Relaxed structures: CoPt4Ni

Films of CoPt4Ni were cut with (110) or (101) faces. Each has the bulk's composition, and bare surfaces. The in-plane lattice was held at the bulk's, and all atoms relaxed.

CoPt4Ni (P4/mmm), spin-polarized, relaxed in r2SCAN:
{"group": "P4/mmm", "cell": {"a": 2.728, "c": 11.246}, "sites": [["Co", "1a", 0, 0, 0], ["Ni", "1d", 0.5, 0.5, 0.5], ["Pt", "2g", 0, 0, 0.3455], ["Pt", "2h", 0.5, 0.5, 0.1589]]}

The (110) surface of CoPt4Ni (P4/mmm), 7.7 Å film, spin-polarized, relaxed in r2SCAN:
24
Lattice="11.2458 0 0 0 3.8578 0 0 0 18.7461" pbc="T T F"
Pt 1.812 0 6.531
Ni 5.623 0 6.521
Pt 9.434 0 6.531
Pt 3.875 1.929 6.507
Pt 7.371 1.929 6.507
Co 0 1.929 6.598
Co 0 0 8.403
Pt 3.902 0 8.397
Pt 7.344 0 8.397
Pt 1.796 1.929 8.418
Ni 5.623 1.929 8.411
Pt 9.45 1.929 8.418
Pt 1.796 0 10.328
Ni 5.623 0 10.335
Pt 9.45 0 10.328
Co 0 1.929 10.343
Pt 3.902 1.929 10.349
Pt 7.344 1.929 10.349
Co 0 0 12.148
Pt 3.875 0 12.24
Pt 7.371 0 12.24
Pt 1.812 1.929 12.215
Ni 5.623 1.929 12.225
Pt 9.434 1.929 12.215

The (101) surface of CoPt4Ni (P4/mmm), 10.5 Å film, spin-polarized, relaxed in r2SCAN:
24
Lattice="11.5719 0 0 0 2.7278 0 0 0 22.706" pbc="T T F"
Pt 7.093 0 6.557
Pt 1.306 1.364 6.617
Ni 5.099 1.364 7.349
Co 10.923 0 7.581
Pt 3.124 0 8.189
Pt 8.863 1.364 8.203
Pt 6.52 0 9.136
Pt 0.806 1.364 9.224
Ni 4.454 1.364 9.941
Co 10.254 0 10.002
Pt 8.236 1.364 10.933
Pt 2.533 0 10.995
Pt 5.811 0 11.711
Pt 0.108 1.364 11.773
Co 9.662 0 12.704
Ni 3.89 1.364 12.765
Pt 7.538 1.364 13.482
Pt 1.824 0 13.57
Pt 5.22 0 14.517
Pt 11.053 1.364 14.503
Co 8.993 0 15.125
Ni 3.245 1.364 15.357
Pt 1.251 0 16.149
Pt 7.038 1.364 16.089

The (101) surface of CoPt4Ni (P4/mmm), 10.5 Å film, spin-polarized, relaxed in PBEsol:
24
Lattice="11.4679 0 0 0 2.7087 0 0 0 22.706" pbc="T T F"
Pt 7.04 0 6.615
Pt 1.31 1.354 6.641
Ni 5.076 1.354 7.468
Co 10.819 0 7.579
Pt 3.087 0 8.204
Pt 8.798 1.354 8.215
Pt 6.478 0 9.19
Pt 0.779 1.354 9.216
Co 10.153 0 9.997
Ni 4.418 1.354 9.984
Pt 8.179 1.354 10.943
Pt 2.478 0 10.959
Pt 5.791 0 11.747
Pt 0.09 1.354 11.763
Co 9.584 0 12.709
Ni 3.851 1.354 12.722
Pt 1.791 0 13.516
Pt 7.49 1.354 13.49
Pt 5.182 0 14.502
Pt 10.939 1.354 14.492
Co 8.918 0 15.127
Ni 3.193 1.354 15.238
Pt 1.229 0 16.091
Pt 6.959 1.354 16.065
